Relaxed structures: HfZr3O8

One point defect at a time was put into HfZr3O8: O vacancy (site 1 of 6); O vacancy (site 3 of 6); Hf-on-Zr antisite (site 2 of 2). The perfect cell has 24 atoms. Its lattice was held, and the atoms relaxed.

A neutral O vacancy (site 1 of 6) in HfZr3O8 (Amm2), 24-atom cell, relaxed in PBE (VASP):
23
Lattice="0 7.2262 0 7.2302 0 0 -3.6151 3.6131 -5.2676" pbc="T T T"
Zr -3.591 7.226 -5.248
Zr -0.024 7.226 -5.248
O -0.092 5.38 -4.246
O 3.707 5.38 -4.246
O -0.092 9.072 -4.246
O 3.707 9.072 -4.246
O 1.808 3.613 -3.678
O -1.808 7.226 -3.673
O 1.808 7.226 -3.655
Zr -1.808 1.861 -2.665
Zr -1.808 5.365 -2.665
Zr 1.808 1.826 -2.606
Zr 1.808 5.4 -2.606
O 0.01 1.801 -1.608
O 3.605 1.801 -1.608
O 0.01 5.425 -1.608
O 3.605 5.425 -1.608
O 1.808 3.613 -1.046
O 5.423 3.613 -1.044
O 5.423 7.226 -1.007
O 1.808 7.226 -0.941
Hf 3.64 7.226 -0.025
Hf 7.206 7.226 -0.025

A neutral O vacancy (site 3 of 6) in HfZr3O8 (Amm2), 24-atom cell, relaxed in PBE (VASP):
23
Lattice="0 7.2262 0 7.2302 0 0 -3.6151 3.6131 -5.2676" pbc="T T T"
Zr 0 7.231 -5.264
Zr 3.615 7.205 -5.251
Hf 0 10.801 -5.237
O 0 5.412 -4.314
O 0 9.024 -4.251
O 3.615 5.394 -4.234
O 3.615 9.056 -4.234
O -1.795 3.62 -3.663
O 1.795 3.62 -3.663
O -1.842 7.215 -3.654
O 1.842 7.215 -3.654
Zr -1.825 5.413 -2.659
Zr 1.825 5.413 -2.659
Zr 1.855 1.811 -2.602
Zr 5.375 1.811 -2.602
O 0 1.77 -1.597
O 3.615 5.437 -1.595
O 0 5.474 -1.61
O 1.817 3.535 -1.033
O 5.413 3.535 -1.033
O 1.848 7.328 -1.009
O 5.382 7.328 -1.009
Hf 0 7.251 -0.044

A neutral Hf-on-Zr antisite (site 2 of 2) in HfZr3O8 (Amm2), 24-atom cell, relaxed in PBE (VASP):
{"group": "Imm2", "cell": {"a": 7.226, "b": 7.23, "c": 10.535}, "sites": [["Hf", "2a", 0, 0, 0.0009], ["Hf", "2a", 0, 0, 0.4993], ["Hf", "2b", 0, 0.5, 0], ["O", "4c", 0.2478, 0.5, 0.1525], ["O", "4c", 0.2479, 0, 0.9036], ["O", "4c", 0.2494, 0, 0.1526], ["O", "4c", 0.2495, 0, 0.4045], ["O", "4d", 0, 0.248, 0.5964], ["O", "4d", 0, 0.2495, 0.3474], ["O", "4d", 0, 0.2496, 0.0954], ["O", "4d", 0, 0.2524, 0.8475], ["Zr", "2b", 0, 0.5, 0.5], ["Zr", "8e", 0.2498, 0.2498, 0.75]]}
